Crystal record: WSn3S5Se3 (Pm)

WSn3S5Se3 was derived from VSn3S5Se3 (Pm; itself made from SnS2 by substitution) by replacing V by W.

Method
We optimised the atoms and lattice with plane-wave rVV10 in our DFT code, keeping the symmetry. For comparison we relaxed it with r2SCAN+rVV10 (our DFT code) and BEEF-vdW (VASP).

Computing times, on virtual CPUs of a shared AMD EPYC server
Method | k-points | One run
rVV10 (our DFT code) | 5×8×2 | 86 s on 1 CPU
BEEF-vdW (VASP) | 5×8×2 | not given
r2SCAN+rVV10 (our DFT code) | 5×8×2 | 35 s on 2 CPUs
HSE06 (our DFT code) | 5×8×2 | 3.3 min on 4 CPUs
HISS (our DFT code) | 3×5×1 | 2 min on 1 CPU
One run is the wall time to compute the 12-atom cell from scratch, at fixed geometry with those k-points, plus any analysis of its bands, orbitals and charges, which differs between methods.

A machine-learned potential finds that this structure, once disturbed, distorts and gains at least 10 meV per atom. The formation energy's elemental references include the S8 molecule. BEEF-vdW is a GGA with nonlocal correlation for dispersion forces, fitted with surface chemistry in mind. The geometry comes from the rVV10 functional, which tends to make lattice constants too large, by up to about 3%.

Structure
The crystal is monoclinic, Pm (No. 6), with a = 5.874 Å, b = 3.702 Å, c = 13.493 Å, β = 91.7°. Its sites are S 1a (0.751, 0, 0.8286), 1b (0.754, 1/2, 0.5978), 1a (0.760, 0, 0.3320), 1b (0.278, 1/2, 0.4100), 1a (0.259, 0, 0.1700); W 1b (0.941, 1/2, 0.7450); Se 1b (0.250, 1/2, 0.9010), 1a (0.231, 0, 0.6855), 1b (0.723, 1/2, 0.0821); Sn 1a (0.011, 0, 0.0050), 1a (0.037, 0, 0.4927), 1b (0.005, 1/2, 0.2503).

Stability
At 0 K, rVV10 finds no imaginary vibration at the zone centre.

Properties
Property | rVV10 | r2SCAN+rVV10 | BEEF-vdW
Formation energy (eV/atom) | −0.408 | −0.491 | −0.372
Volume per atom (Å³) | 24.44 | 23.65 | 26.41
Bulk modulus (GPa) | 33 | 34 | n/a
Shear modulus (GPa) | 18 | 21 | n/a
Highest TO phonon at Γ (cm⁻¹) | 389 | 377 | n/a

It has no band gap in rVV10.